Relaxed structures: Li4BaBi2

In Li4BaBi2, a fraction x of the Bi atoms was replaced by Sb. Every composition used one cell of 14 atoms with 4 of these sites, and the atoms and the lattice relaxed.

Li4BaBi2 (C2/m), relaxed in PBEsol (VASP):
{"group": "C2/m", "cell": {"a": 8.349, "b": 4.823, "c": 9.2, "beta": 107.62}, "sites": [["Ba", "2a", 0, 0, 0], ["Bi", "4i", 0.2461, 0, 0.7385], ["Li", "4i", 0.0646, 0.5, 0.6938], ["Li", "4i", 0.1374, 0, 0.4119]]}

Li4BaSb2 (C2/m), relaxed in PBEsol (VASP) (doubtful):
{"group": "C2/m", "cell": {"a": 8.19, "b": 4.73, "c": 9.081, "beta": 107.51}, "sites": [["Ba", "2a", 0, 0, 0], ["Li", "4i", 0.065, 0.5, 0.6952], ["Li", "4i", 0.1371, 0, 0.4112], ["Sb", "4i", 0.245, 0, 0.7352]]}
